Relaxed structures: Li5TiP3

One point defect at a time was put into Li5TiP3: Ti vacancy; Li-on-Ti antisite. The perfect cell has 36 atoms. Its lattice was held, and the atoms relaxed.

Li5TiP3 (P-1), relaxed in PBEsol (GPAW):
{"group": "P-1", "cell": {"a": 5.85, "b": 7.132, "c": 8.188, "alpha": 73.3, "beta": 90.0, "gamma": 65.79}, "sites": [["Li", "2i", 0.068, 0.3421, 0.9266], ["Li", "2i", 0.0882, 0.3422, 0.4018], ["Li", "2i", 0.2719, 0, 0.25], ["Li", "2i", 0.4101, 0.6579, 0.5734], ["Li", "2i", 0.4305, 0.6578, 0.0983], ["P", "1a", 0, 0, 0], ["P", "1b", 0, 0, 0.5], ["P", "2i", 0.3106, 0.3081, 0.6736], ["P", "2i", 0.3812, 0.3081, 0.1736], ["Ti", "2i", 0.2323, 0, 0.75]]}

A neutral Ti vacancy in Li5TiP3 (P-1), 36-atom cell, spin-polarized, relaxed in PBEsol (GPAW):
35
Lattice="-6.5045 -2.9249 -0.0014 -3.9228 2.9248 -7.7718 2.5816 -5.8497 -7.7705" pbc="T T T"
Li -1.954 -1.661 -13.6
Li -4.508 -4.212 -12.419
P -2.726 -2.709 -11.403
Li -0.794 -4.316 -11.219
Li -7.113 -4.369 -11.043
Li -7.132 -1.534 -10.84
P -5.061 -5.961 -10.548
P -5.15 -0.143 -10.105
Li -3.279 -4.392 -9.684
Ti -3.321 -1.486 -9.524
P -1.357 -5.928 -9.234
P -7.969 -3.087 -8.986
Li 0.569 -4.348 -8.558
Li -5.866 -4.455 -8.532
Li -6.083 -1.638 -8.232
Li -5.795 1.518 -8.249
P -3.847 -8.514 -8.101
P -3.923 -2.96 -7.675
Li -1.804 -4.354 -7.176
Li -2.025 -7.158 -7.136
Li -8.961 -1.534 -7.064
Li -1.848 -1.562 -6.96
P -6.852 -0.038 -6.51
P 0.215 -2.858 -6.426
Li -4.642 -1.194 -5.859
Ti -4.518 -4.364 -5.821
P -2.713 -5.697 -5.212
P -2.572 -0.094 -5.123
Li -7.158 -1.641 -4.706
Li -0.697 -4.275 -4.507
Li -0.637 -1.511 -4.396
P -5.108 -2.946 -3.955
Li -3.03 -1.613 -3.231
Ti -5.76 -1.417 -2.165
Li -5.817 -4.407 -1.989

A neutral Li-on-Ti antisite in Li5TiP3 (P-1), 36-atom cell, spin-polarized, relaxed in PBEsol (GPAW):
36
Lattice="-6.5045 -2.9249 -0.0014 -3.9228 2.9248 -7.7718 2.5816 -5.8497 -7.7705" pbc="T T T"
Li -8.468 -4.393 -13.596
Li -2.003 -4.256 -13.588
Li -4.607 -4.274 -12.32
P -2.688 -2.789 -11.506
Li -7.112 -4.403 -11.061
Li -0.69 -4.36 -11.02
Li -7.164 -1.534 -10.849
P -5.077 -5.999 -10.435
P -5.135 -0.183 -10.208
Li -3.277 -4.448 -9.716
Li -3.273 1.385 -9.723
Ti -3.307 -1.542 -9.62
P -1.411 -6.001 -9.186
P -7.98 -3.118 -9.038
Li -5.89 -4.449 -8.529
Li 0.564 -4.406 -8.448
Li -6.04 -1.589 -8.264
P -3.888 -8.63 -7.95
P -3.931 -2.965 -7.723
Li -1.848 -4.345 -7.197
Li -8.556 -1.412 -7.152
Li -1.971 -7.246 -7.078
Li -1.922 -1.49 -6.949
P -6.57 0.081 -6.472
P 0.167 -2.795 -6.425
Ti -4.549 -4.329 -5.826
Li -4.597 -1.299 -5.84
P -2.736 -5.676 -5.222
P -2.652 0.079 -5.176
Li -7.162 -1.518 -4.699
Li -0.686 -4.303 -4.578
Li -0.717 -1.448 -4.438
P -5.17 -2.955 -3.923
Li -3.1 -1.57 -3.315
Ti -5.824 -1.517 -2.046
Li -1.948 -1.452 -0.673
